Relaxed structures: Ca4Cu

In Ca4Cu, one Cu atom in 6 was replaced by Li or Ag. All runs used one cell of 30 atoms, in which the atoms and the lattice relaxed.

Ca4Cu (P-1), relaxed in r2SCAN (our DFT code):
{"group": "P-1", "cell": {"a": 6.435, "b": 7.411, "c": 8.549, "alpha": 69.19, "beta": 67.95, "gamma": 89.14}, "sites": [["Ca", "2i", 0.0654, 0.3582, 0.862], ["Ca", "2i", 0.1605, 0.9921, 0.678], ["Ca", "2i", 0.3249, 0.6952, 0.3572], ["Ca", "2i", 0.4112, 0.2614, 0.1733], ["Cu", "2i", 0.3068, 0.0001, 0.0004]]}

Ca4Cu (P-1), relaxed in PBEsol (our DFT code):
{"group": "P-1", "cell": {"a": 6.311, "b": 7.303, "c": 8.431, "alpha": 68.89, "beta": 68.3, "gamma": 89.08}, "sites": [["Ca", "2i", 0.0644, 0.3602, 0.8614], ["Ca", "2i", 0.1599, 0.993, 0.677], ["Ca", "2i", 0.3277, 0.6966, 0.3554], ["Ca", "2i", 0.4127, 0.2613, 0.1715], ["Cu", "2i", 0.3022, 0, 0.0004]]}

Ca4Cu (P-1), relaxed in HSE06 (our DFT code):
{"group": "P-1", "cell": {"a": 6.504, "b": 7.465, "c": 8.726, "alpha": 68.36, "beta": 68.4, "gamma": 89.03}, "sites": [["Ca", "2i", 0.0648, 0.3638, 0.8609], ["Ca", "2i", 0.1624, 0.9959, 0.6716], ["Ca", "2i", 0.3273, 0.6909, 0.3561], ["Ca", "2i", 0.4136, 0.2596, 0.1696], ["Cu", "2i", 0.3004, 0.0001, 0.0008]]}

Ca4Cu (P-1), relaxed in rev-vdW-DF2 (CP2K):
{"group": "P-1", "cell": {"a": 6.407, "b": 7.351, "c": 8.544, "alpha": 68.65, "beta": 68.19, "gamma": 88.96}, "sites": [["Ca", "2i", 0.0645, 0.3626, 0.8602], ["Ca", "2i", 0.1614, 0.9935, 0.6741], ["Ca", "2i", 0.3277, 0.6931, 0.3557], ["Ca", "2i", 0.4123, 0.2608, 0.1708], ["Cu", "2i", 0.3, 0.0002, 0.9997]]}

Li substituting for Cu in Ca4Cu (P-1), 1 in 6, relaxed in r2SCAN (our DFT code):
30
Lattice="-5.2176 -3.181 -6.8244 2.8199 6.5168 -6.8961 8.0416 -9.7016 0.071" pbc="T T T"
Ca 3.556 -3.165 -11.864
Ca -0.444 0.096 -11.588
Ca 5.782 -6.364 -11.213
Ca 2.754 -6.511 -9.327
Ca 2.739 0.054 -9.346
Ca 0.753 -3.12 -9.039
Ca 0.828 3.283 -8.959
Ca 5.09 -3.1 -8.65
Ca -3.125 0.03 -8.616
Ca -2.611 -3.23 -6.933
Cu 2.803 -1.762 -6.859
Ca 0.197 0.064 -6.876
Cu 2.811 1.99 -6.88
Cu 2.818 4.485 -6.881
Cu 2.832 -8.36 -6.767
Ca 5.544 -6.453 -6.848
Li 2.819 -4.358 -6.827
Ca 5.428 0.064 -6.837
Cu 2.832 -10.874 -6.746
Ca 0.117 -6.472 -6.749
Ca 8.254 -3.219 -6.707
Ca 8.776 -6.453 -5.008
Ca 0.567 -3.081 -5.019
Ca 4.891 -9.692 -4.719
Ca 4.864 -3.111 -4.629
Ca 2.837 0.044 -4.397
Ca 2.964 -6.494 -4.264
Ca -0.132 0 -2.401
Ca 6.044 -6.504 -2.004
Ca 2.069 -3.273 -1.789

Li substituting for Cu in Ca4Cu (P-1), 1 in 6, relaxed in PBEsol (our DFT code):
30
Lattice="-5.1389 -3.1089 -6.7042 2.7864 6.3894 -6.7911 7.9482 -9.5178 0.0654" pbc="T T T"
Ca 3.542 -3.093 -11.674
Ca -0.429 0.106 -11.407
Ca 5.728 -6.233 -11.014
Ca 2.733 -6.381 -9.198
Ca 2.714 0.049 -9.208
Ca 0.763 -3.058 -8.882
Ca 0.837 3.216 -8.807
Ca 5.022 -3.036 -8.509
Ca -3.086 0.044 -8.472
Ca -2.57 -3.15 -6.805
Ca 0.199 0.063 -6.765
Cu 2.783 1.922 -6.771
Cu 2.787 4.428 -6.775
Cu 2.813 -8.148 -6.657
Ca 5.492 -6.324 -6.734
Li 2.793 -4.319 -6.717
Cu 2.78 -1.728 -6.749
Ca 5.374 0.067 -6.729
Cu 2.816 -10.681 -6.632
Ca 0.124 -6.344 -6.647
Ca 8.167 -3.159 -6.615
Ca 8.689 -6.333 -4.935
Ca 0.581 -3.023 -4.938
Ca 4.829 -9.491 -4.648
Ca 4.803 -3.045 -4.568
Ca 2.812 0.044 -4.316
Ca 2.938 -6.359 -4.171
Ca -0.122 -0.002 -2.383
Ca 5.988 -6.384 -1.965
Ca 2.035 -3.206 -1.759

Li substituting for Cu in Ca4Cu (P-1), 1 in 6, relaxed in HSE06 (our DFT code):
30
Lattice="-5.2867 -3.1921 -6.8414 2.8888 6.5843 -6.9582 8.2007 -9.7982 0.0602" pbc="T T T"
Ca 3.688 -3.163 -11.957
Ca -0.413 0.118 -11.641
Ca 5.928 -6.403 -11.247
Ca 2.845 -6.539 -9.417
Ca 2.82 0.055 -9.442
Ca 0.815 -3.154 -9.096
Ca 0.883 3.314 -9.033
Ca 5.184 -3.128 -8.707
Ca -3.176 0.059 -8.651
Ca 5.692 -6.487 -6.872
Li 2.903 -4.43 -6.869
Ca -2.609 -3.232 -6.935
Cu 2.882 -1.771 -6.903
Ca 0.191 0.065 -6.924
Ca 5.584 0.07 -6.881
Cu 2.89 1.965 -6.93
Cu 2.89 4.572 -6.937
Cu 2.92 -11.003 -6.78
Cu 2.914 -8.373 -6.81
Ca 0.134 -6.508 -6.811
Ca 8.412 -3.242 -6.794
Ca 8.989 -6.513 -5.066
Ca 0.629 -3.121 -5.05
Ca 4.982 -9.757 -4.728
Ca 4.96 -3.141 -4.659
Ca 2.912 0.046 -4.393
Ca 3.03 -6.524 -4.254
Ca -0.118 -0.003 -2.462
Ca 6.187 -6.563 -2.051
Ca 2.096 -3.302 -1.789

Li substituting for Cu in Ca4Cu (P-1), 1 in 6, relaxed in rev-vdW-DF2 (CP2K):
30
Lattice="-5.1875 -3.1489 -6.763 2.8191 6.4832 -6.8608 8.0285 -9.6509 0.0669" pbc="T T T"
Ca 3.598 -3.122 -11.791
Ca -0.42 0.116 -11.495
Ca 5.803 -6.311 -11.095
Ca 2.76 -6.456 -9.302
Ca 2.749 0.052 -9.296
Ca 0.779 -3.104 -8.984
Ca 0.858 3.264 -8.897
Ca 5.081 -3.077 -8.592
Ca -3.116 0.048 -8.557
Ca -2.58 -3.188 -6.872
Ca 5.559 -6.404 -6.806
Li 2.827 -4.389 -6.787
Cu 2.793 -1.771 -6.81
Ca 0.186 0.064 -6.83
Ca 5.452 0.072 -6.79
Cu 2.813 1.953 -6.82
Cu 2.81 4.527 -6.825
Cu 2.843 -10.866 -6.704
Cu 2.855 -8.237 -6.72
Ca 0.122 -6.423 -6.702
Ca 8.244 -3.193 -6.677
Ca 8.772 -6.415 -4.979
Ca 0.592 -3.074 -4.982
Ca 4.874 -9.616 -4.689
Ca 4.847 -3.09 -4.609
Ca 2.844 0.047 -4.353
Ca 2.979 -6.434 -4.195
Ca -0.132 -0.006 -2.433
Ca 6.055 -6.469 -1.996
Ca 2.054 -3.247 -1.766

Ag substituting for Cu in Ca4Cu (P-1), 1 in 6, relaxed in r2SCAN (our DFT code):
30
Lattice="-5.1538 -3.1674 -6.8289 2.794 6.5163 -6.9201 7.968 -9.7013 0.0716" pbc="T T T"
Ca 3.509 -3.136 -11.908
Ca -0.383 0.13 -11.626
Ca 5.717 -6.348 -11.225
Ca 2.714 -6.456 -9.314
Ca 2.706 0.069 -9.334
Ca 0.809 -3.158 -8.962
Ca 0.816 3.291 -8.982
Ca 4.946 -3.146 -8.643
Ca -3.057 0.052 -8.648
Ca 5.421 -6.428 -6.869
Ca -2.568 -3.175 -6.902
Cu 2.793 -1.819 -6.856
Ca 5.384 0.071 -6.906
Cu 2.799 2.042 -6.885
Cu 2.792 4.528 -6.902
Cu 2.82 -10.885 -6.77
Cu 2.811 -8.394 -6.789
Ca 0.198 -6.435 -6.753
Ag 2.808 -4.503 -6.83
Ca 8.177 -3.195 -6.775
Ca 0.212 0.067 -6.828
Ca 8.667 -6.418 -5.026
Ca 0.662 -3.141 -5.038
Ca 4.814 -9.653 -4.703
Ca 4.787 -3.144 -4.723
Ca 2.875 0.074 -4.405
Ca 2.917 -6.445 -4.308
Ca -0.102 -0.003 -2.446
Ca 5.985 -6.494 -2.032
Ca 2.095 -3.232 -1.77

Ag substituting for Cu in Ca4Cu (P-1), 1 in 6, relaxed in PBEsol (our DFT code):
30
Lattice="-5.081 -3.0925 -6.7023 2.7642 6.4 -6.8165 7.8886 -9.5293 0.0717" pbc="T T T"
Ca 3.507 -3.064 -11.71
Ca -0.374 0.152 -11.437
Ca 5.676 -6.214 -11.023
Ca 2.704 -6.334 -9.174
Ca 2.689 0.069 -9.196
Ca 0.827 -3.097 -8.804
Ca 0.827 3.229 -8.828
Ca 4.894 -3.077 -8.499
Ca -3.025 0.07 -8.497
Ca -2.521 -3.099 -6.772
Ca 5.337 0.077 -6.787
Cu 2.774 1.975 -6.774
Cu 2.765 4.475 -6.796
Cu 2.799 -8.193 -6.67
Ca 5.384 -6.299 -6.748
Ag 2.791 -4.439 -6.714
Ca 8.095 -3.141 -6.672
Cu 2.774 -1.758 -6.744
Ca 0.214 0.069 -6.722
Cu 2.812 -10.699 -6.645
Ca 0.206 -6.31 -6.639
Ca 0.678 -3.077 -4.952
Ca 8.599 -6.306 -4.947
Ca 4.732 -3.074 -4.654
Ca 4.767 -9.461 -4.628
Ca 2.846 0.08 -4.319
Ca 2.898 -6.315 -4.213
Ca -0.097 -0.007 -2.417
Ca 5.939 -6.387 -1.987
Ca 2.061 -3.172 -1.737

Ag substituting for Cu in Ca4Cu (P-1), 1 in 6, relaxed in HSE06 (our DFT code):
30
Lattice="-5.2393 -3.1779 -6.8259 2.8693 6.5868 -6.9616 8.1579 -9.8065 0.0618" pbc="T T T"
Ca 3.663 -3.145 -11.963
Ca -0.368 0.159 -11.636
Ca 5.883 -6.391 -11.234
Ca 2.82 -6.503 -9.384
Ca 2.8 0.071 -9.407
Ca 0.882 -3.189 -9.009
Ca 0.874 3.323 -9.042
Ca 5.052 -3.17 -8.669
Ca -3.124 0.081 -8.654
Ca 5.602 -6.47 -6.871
Ag 2.901 -4.576 -6.851
Ca -2.559 -3.18 -6.884
Cu 2.878 -1.808 -6.88
Ca 0.203 0.068 -6.868
Ca 5.562 0.078 -6.919
Cu 2.883 2.018 -6.916
Cu 2.868 4.613 -6.941
Cu 2.926 -11.012 -6.782
Cu 2.907 -8.412 -6.807
Ca 0.206 -6.482 -6.791
Ca 8.349 -3.229 -6.844
Ca 8.916 -6.488 -5.071
Ca 0.733 -3.172 -5.059
Ca 4.93 -9.73 -4.688
Ca 4.893 -3.171 -4.725
Ca 2.951 0.08 -4.385
Ca 2.998 -6.491 -4.278
Ca -0.088 -0.006 -2.489
Ca 6.154 -6.565 -2.074
Ca 2.122 -3.265 -1.763

Ag substituting for Cu in Ca4Cu (P-1), 1 in 6, relaxed in rev-vdW-DF2 (CP2K):
30
Lattice="-5.1374 -3.1346 -6.7343 2.8044 6.4949 -6.8601 7.9931 -9.6729 0.0658" pbc="T T T"
Ca 3.577 -3.105 -11.786
Ca -0.368 0.16 -11.482
Ca 5.769 -6.302 -11.075
Ca 2.749 -6.428 -9.253
Ca 2.729 0.069 -9.265
Ca 0.856 -3.143 -8.877
Ca 0.853 3.277 -8.9
Ca 4.954 -3.12 -8.545
Ca -3.06 0.075 -8.539
Ca 5.483 -6.391 -6.786
Ag 2.832 -4.53 -6.752
Ca -2.523 -3.139 -6.805
Cu 2.798 -1.773 -6.779
Ca 0.203 0.069 -6.76
Ca 5.433 0.076 -6.826
Cu 2.816 1.986 -6.816
Cu 2.811 4.565 -6.843
Cu 2.854 -10.877 -6.685
Cu 2.85 -8.29 -6.715
Ca 0.2 -6.404 -6.682
Ca 8.186 -3.187 -6.726
Ca 8.728 -6.398 -4.99
Ca 0.697 -3.124 -4.98
Ca 4.789 -3.119 -4.66
Ca 4.829 -9.598 -4.635
Ca 2.892 0.083 -4.33
Ca 2.946 -6.412 -4.214
Ca -0.097 -0.008 -2.45
Ca 6.029 -6.481 -2.029
Ca 2.086 -3.221 -1.743
